Computed properties of Ag5AuGe2 (Amm2)

This crystal was built from Cu3Ge (P63/mmc) by replacing Cu by Ag, then replacing 16.7% of the Ag by Au in an ordered pattern.

We optimised the atoms and lattice with plane-wave PBEsol in VASP, keeping the symmetry. For comparison we relaxed it with the machine-learned potential PET-MAD-S 1.6.

Computing times, on virtual CPUs of a shared Intel Xeon server
Method | k-points | One run
PBEsol (VASP) | 8×8×9 | not given
r2SCAN (GPAW) | 8×8×9 | 4.9 min on 8 CPUs
r2SCAN-L (VASP) | 8×8×9 | not given
PET-MAD-S 1.6 | n/a | under 1 s on 1 CPU
One run is the wall time to compute the 8-atom cell from scratch, at fixed geometry with those k-points, plus any analysis of its bands, orbitals and charges, which differs between methods.

The density of states is a broadened average over interpolated bands, and can be 20% or more from the value at the Fermi level itself.

Formation energy (eV/atom): PBEsol gives 0.049, PET-MAD-S 1.6 gives 0.127
Volume per atom (Å³): PBEsol gives 16.85, PET-MAD-S 1.6 gives 17.39
Bulk modulus (GPa): PET-MAD-S 1.6 gives 97
Density of states within 0.4 eV of E_F (states/eV per atom): PBEsol gives 0.30

It has no band gap in PBEsol.

At 0 K, PET-MAD-S 1.6 finds no imaginary vibration in a supercell of 64 atoms. In PBEsol it is unstable against its elements.

{"space_group": "Amm2 (No. 38)", "abc_angstrom": [4.65, 5.762, 10.059], "angles": [90, 90, 90], "sites": [["Au", "2a", 0, 0, 0.8294], ["Ag", "2b", 0.5, 0, 0.1693], ["Ag", "4e", 0.5, 0.2486, 0.419], ["Ag", "4d", 0, 0.2484, 0.081], ["Ge", "2a", 0, 0, 0.3313], ["Ge", "2b", 0.5, 0, 0.6701]]}